Relaxed structures: SbI3

In strained SbI3, one Sb atom in 8 was replaced by Si, Ge or Pb. All runs used one cell of 32 atoms, in which the atoms and the lattice normal to the strained plane relaxed.

SbI3 (R-3), under -0.5% of biaxial strain in the (0001) plane, relaxed in PBE+D3(BJ):
{"group": "R-3", "cell": {"a": 7.356, "c": 20.566}, "sites": [["I", "18f", 0.001, 0.6687, 0.2534], ["Sb", "6c", 0, 0, 0.1671]]}

SbI3 (R-3), under -0.5% of biaxial strain in the (0001) plane, relaxed in r2SCAN+rVV10:
{"group": "R-3", "cell": {"a": 7.356, "c": 20.828}, "sites": [["I", "18f", 0.001, 0.331, 0.7476], ["Sb", "6c", 0, 0, 0.1678]]}

Si substituting for Sb in SbI3 (R-3), under -0.5% of biaxial strain in the (0001) plane, 1 in 8, spin-polarized, relaxed in PBE+D3(BJ):
{"group": "R3", "cell": {"a": 14.712, "c": 20.406}, "sites": [["I", "9b", 0.0013, 0.1672, 0.7464], ["I", "9b", 0.0017, 0.8324, 0.9197], ["I", "9b", 0.003, 0.3354, 0.5877], ["I", "9b", 0.0036, 0.6694, 0.0781], ["I", "9b", 0.1538, 0.1519, 0.249], ["I", "9b", 0.1545, 0.002, 0.0853], ["I", "9b", 0.1651, 0.4958, 0.0796], ["I", "9b", 0.1653, 0.6679, 0.2537], ["Sb", "3a", 0, 0, 0.8328], ["Sb", "9b", 0.0004, 0.5005, 0.1672], ["Sb", "9b", 0.0054, 0.5023, 0.833], ["Si", "3a", 0, 0, 0.1681]]}

Ge substituting for Sb in SbI3 (R-3), under -0.5% of biaxial strain in the (0001) plane, 1 in 8, spin-polarized, relaxed in PBE+D3(BJ):
{"group": "R3", "cell": {"a": 14.712, "c": 20.427}, "sites": [["Ge", "3a", 0, 0, 0.1679], ["I", "9b", 0.0008, 0.8322, 0.9198], ["I", "9b", 0.001, 0.1669, 0.7464], ["I", "9b", 0.0025, 0.335, 0.5875], ["I", "9b", 0.0027, 0.669, 0.0786], ["I", "9b", 0.1593, 0.1581, 0.2516], ["I", "9b", 0.16, 0.0012, 0.0824], ["I", "9b", 0.1656, 0.6676, 0.2536], ["I", "9b", 0.1658, 0.4965, 0.0796], ["Sb", "3a", 0, 0, 0.8328], ["Sb", "9b", 0.0008, 0.5005, 0.1671], ["Sb", "9b", 0.0055, 0.5023, 0.833]]}

Pb substituting for Sb in SbI3 (R-3), under -0.5% of biaxial strain in the (0001) plane, 1 in 8, relaxed in PBE+D3(BJ):
{"group": "R3", "cell": {"a": 14.712, "c": 20.545}, "sites": [["I", "9b", 0.0002, 0.1656, 0.7464], ["I", "9b", 0.0002, 0.1648, 0.4129], ["I", "9b", 0.0003, 0.3324, 0.2527], ["I", "9b", 0.0008, 0.6642, 0.4149], ["I", "9b", 0.0026, 0.8269, 0.2558], ["I", "9b", 0.0032, 0.8364, 0.587], ["I", "9b", 0.0055, 0.1778, 0.0763], ["I", "9b", 0.1684, 0.1645, 0.9211], ["Pb", "3a", 0, 0, 0.1665], ["Sb", "3a", 0, 0, 0.8333], ["Sb", "9b", 0.001, 0.5014, 0.8328], ["Sb", "9b", 0.0015, 0.4998, 0.1669]]}

Pb substituting for Sb in SbI3 (R-3), under -0.5% of biaxial strain in the (0001) plane, 1 in 8, relaxed in r2SCAN+rVV10:
{"group": "R3", "cell": {"a": 14.712, "c": 20.838}, "sites": [["I", "9b", 0, 0.3345, 0.9182], ["I", "9b", 0.0003, 0.6656, 0.416], ["I", "9b", 0.0006, 0.1656, 0.4141], ["I", "9b", 0.0038, 0.8357, 0.5861], ["I", "9b", 0.0047, 0.8288, 0.2548], ["I", "9b", 0.0075, 0.1789, 0.0771], ["I", "9b", 0.1656, 0.0017, 0.7473], ["I", "9b", 0.1685, 0.163, 0.92], ["Pb", "3a", 0, 0, 0.1662], ["Sb", "3a", 0, 0, 0.8329], ["Sb", "9b", 0.0019, 0.5018, 0.8327], ["Sb", "9b", 0.0024, 0.5003, 0.1672]]}
